Relaxed structures: MgAsP

In MgAsP, every Mg atom was replaced by Be, Ca or Sr. Each began in the structure of MgAsP, and the atoms and the lattice relaxed within its symmetry.

MgAsP (Pna21), relaxed in HSE06 (VASP):
{"group": "Pna2_1", "cell": {"a": 10.103, "b": 5.489, "c": 5.41}, "sites": [["As", "4a", 0.1273, 0.5594, 0.6586], ["Mg", "4a", 0.14, 0.9035, 0.0037], ["P", "4a", 0.004, 0.2675, 0.8514]]}

BeAsP (Pna21), relaxed in PBEsol (VASP):
{"group": "Pna2_1", "cell": {"a": 8.818, "b": 4.909, "c": 4.916}, "sites": [["As", "4a", 0.1509, 0.5855, 0.6782], ["Be", "4a", 0.1362, 0.9118, 0.0034], ["P", "4a", 0.0007, 0.2322, 0.832]]}

BeAsP (Pna21), relaxed in r2SCAN (VASP):
{"group": "Pna2_1", "cell": {"a": 8.861, "b": 4.934, "c": 4.939}, "sites": [["As", "4a", 0.1497, 0.5843, 0.677], ["Be", "4a", 0.1356, 0.9127, 0.0041], ["P", "4a", 0.0009, 0.2351, 0.8326]]}

CaAsP (Pna21), relaxed in PBEsol (VASP):
{"group": "Pna2_1", "cell": {"a": 10.395, "b": 5.15, "c": 6.184}, "sites": [["As", "4a", 0.1204, 0.5438, 0.6024], ["Ca", "4a", 0.1273, 0.7886, 0.0277], ["P", "4a", 0.0379, 0.2786, 0.8836]]}

CaAsP (Pna21), relaxed in r2SCAN (VASP):
{"group": "Pna2_1", "cell": {"a": 10.522, "b": 5.239, "c": 6.265}, "sites": [["As", "4a", 0.12, 0.5198, 0.6096], ["Ca", "4a", 0.1244, 0.7959, 0.0161], ["P", "4a", 0.0251, 0.2806, 0.888]]}

SrAsP (Pna21), unstable to distortion according to a learned potential, relaxed in PBEsol (VASP):
{"group": "Pna2_1", "cell": {"a": 10.603, "b": 5.656, "c": 5.673}, "sites": [["As", "4a", 0.1155, 0.3868, 0.6631], ["P", "4a", 0.0512, 0.6948, 0.4211], ["Sr", "4a", 0.1246, 0.8641, 0.9295]]}

SrAsP (Pna21), unstable to distortion according to a learned potential, relaxed in r2SCAN (VASP):
{"group": "Pna2_1", "cell": {"a": 10.799, "b": 5.752, "c": 5.679}, "sites": [["As", "4a", 0.1136, 0.3936, 0.6598], ["P", "4a", 0.0468, 0.6943, 0.4217], ["Sr", "4a", 0.1252, 0.866, 0.9322]]}
